Relaxed structures: Cu2ZnGeS3Te

In Cu2ZnGeS3Te, a fraction x of the S atoms was replaced by Se. Every composition used one cell of 8 atoms with 3 of these sites, and the atoms and the lattice relaxed.

Cu2ZnGeS3Te (Cm), relaxed in GAM (VASP):
{"group": "Cm", "cell": {"a": 7.978, "b": 7.852, "c": 6.88, "beta": 124.67}, "sites": [["Cu", "4b", 0.0024, 0.2242, 0.0025], ["Ge", "2a", 0.0321, 0, 0.5358], ["S", "2a", 0.1383, 0, 0.2917], ["S", "4b", 0.1392, 0.2358, 0.7745], ["Te", "2a", 0.136, 0.5, 0.2576], ["Zn", "2a", 0.0042, 0.5, 0.5359]]}

Cu2ZnGeS3Te (Cm), relaxed in r2SCAN0 (VASP):
{"group": "Cm", "cell": {"a": 7.782, "b": 7.619, "c": 6.704, "beta": 124.74}, "sites": [["Cu", "4b", 0.0006, 0.2205, 0.0001], ["Ge", "2a", 0.4694, 0.5, 0.4674], ["S", "2a", 0.3591, 0.5, 0.7101], ["S", "4b", 0.3593, 0.2626, 0.2229], ["Te", "2a", 0.3651, 0, 0.7434], ["Zn", "2a", 0.4925, 0, 0.4582]]}

Cu2ZnGeSeS2Te (Cm), relaxed in PBEsol (our DFT code):
{"group": "Cm", "cell": {"a": 7.859, "b": 7.715, "c": 6.748, "beta": 125.21}, "sites": [["Cu", "4b", 0.0063, 0.2352, 0.0119], ["Ge", "2a", 0.4711, 0.5, 0.4625], ["S", "4b", 0.3551, 0.2587, 0.2119], ["Se", "2a", 0.3607, 0.5, 0.7274], ["Te", "2a", 0.3706, 0, 0.742], ["Zn", "2a", 0.4806, 0, 0.4456]]}

Cu2ZnGeSeS2Te (Cm), relaxed in GAM (VASP):
{"group": "Cm", "cell": {"a": 8.122, "b": 7.968, "c": 7.019, "beta": 124.95}, "sites": [["Cu", "4b", 0.0042, 0.2411, 0.0113], ["Ge", "2a", 0.4695, 0.5, 0.4563], ["S", "4b", 0.3592, 0.2652, 0.2213], ["Se", "2a", 0.3625, 0.5, 0.7145], ["Te", "2a", 0.3614, 0, 0.7335], ["Zn", "2a", 0.4857, 0, 0.4557]]}

Cu2ZnGeSeS2Te (Cm), relaxed in r2SCAN0 (VASP):
{"group": "Cm", "cell": {"a": 7.915, "b": 7.708, "c": 6.809, "beta": 125.0}, "sites": [["Cu", "4b", 0.0055, 0.2349, 0.0105], ["Ge", "2a", 0.4718, 0.5, 0.4615], ["S", "4b", 0.3585, 0.2634, 0.2202], ["Se", "2a", 0.3601, 0.5, 0.7159], ["Te", "2a", 0.3631, 0, 0.7358], ["Zn", "2a", 0.4831, 0, 0.4505]]}

Cu2ZnGeSe2STe (P1), relaxed in PBEsol (our DFT code):
8
Lattice="2.2941 -3.9235 3.2466 2.2815 3.9282 3.2611 -6.821 0.011 -0.0179" pbc="T T T"
S 0.155 -2.003 2.325
Se 0.201 2.024 2.297
Te -3.385 0.011 2.4
Cu 2.228 -2.082 3.166
Zn -0.887 -0.048 3.153
Cu 2.348 2.076 3.354
Se -1.036 0.012 5.603
Ge 1.266 0.062 6.324

Cu2ZnGeSe2STe (P1), relaxed in GAM (VASP):
8
Lattice="2.3789 -4.0583 3.3611 2.3588 4.0625 3.3802 -7.1043 0.0174 0.0106" pbc="T T T"
S 0.097 -2.12 2.446
Se 0.161 2.139 2.409
Te -3.522 0.015 2.453
Cu -4.812 -2.102 3.247
Zn -0.972 -0.04 3.301
Cu -4.656 2.126 3.497
Se -1.015 0.017 5.838
Ge 1.313 0.067 6.563

Cu2ZnGeSe3Te (Cm), relaxed in GAM (VASP):
{"group": "Cm", "cell": {"a": 8.345, "b": 8.279, "c": 7.199, "beta": 124.97}, "sites": [["Cu", "4b", 0.0067, 0.2388, 0.0132], ["Ge", "2a", 0.0245, 0, 0.5293], ["Se", "2a", 0.133, 0, 0.2762], ["Se", "4b", 0.1395, 0.2405, 0.7774], ["Te", "2a", 0.137, 0.5, 0.2593], ["Zn", "2a", 0.0072, 0.5, 0.5289]]}
